Ca4AsPO (P4/mmm)

Ca4AsPO was derived from Ca4P2O (I4/mmm) by making a 2 + 2 superlattice of P and As (001) planes (on the ordered crystal's own axes).

We optimised the atoms and lattice with plane-wave PBEsol in VASP, keeping the symmetry. For comparison we relaxed it with the machine-learned potential MACE-MPA-0.

Computing times, on virtual CPUs of a shared server
Method | k-points | One run
PBEsol (VASP) | 6×6×2 | 2.9 min on 4 CPUs
MACE-MPA-0 | n/a | under 1 s on 1 CPU
One run is the wall time to compute the 14-atom cell from scratch, at fixed geometry with those k-points, plus any analysis of its bands, orbitals and charges, which differs between methods.

The formation energy's elemental references include orthorhombic P.

The crystal is tetragonal, P4/mmm (No. 123), with a = 4.483 Å, c = 15.104 Å. Its sites are O 1a (0, 0, 0), 1d (1/2, 1/2, 1/2); As 2g (0, 0, 0.3613); P 2h (1/2, 1/2, 0.1343); Ca 2g (0, 0, 0.1693), 2h (1/2, 1/2, 0.3246), 2f (0, 1/2, 0), 2e (0, 1/2, 1/2).

Property | PBEsol | MACE-MPA-0
Band gap (eV) | 1.12 | n/a
Formation energy (eV/atom) | −1.744 | −1.731
Volume per atom (Å³) | 21.68 | 22.76
Bulk modulus (GPa) | n/a | 58
Harmonic-mean electron mass (m_e) | 0.266 | n/a
Harmonic-mean hole mass (m_e) | 0.35 | n/a

In PBEsol the gap is direct in this ordered cell; the valence edge is mainly As p and P p; the conduction edge is mainly Ca d.

At 0 K, MACE-MPA-0 finds it unstable, with imaginary vibration in a supercell of 56 atoms (down to 34i cm⁻¹).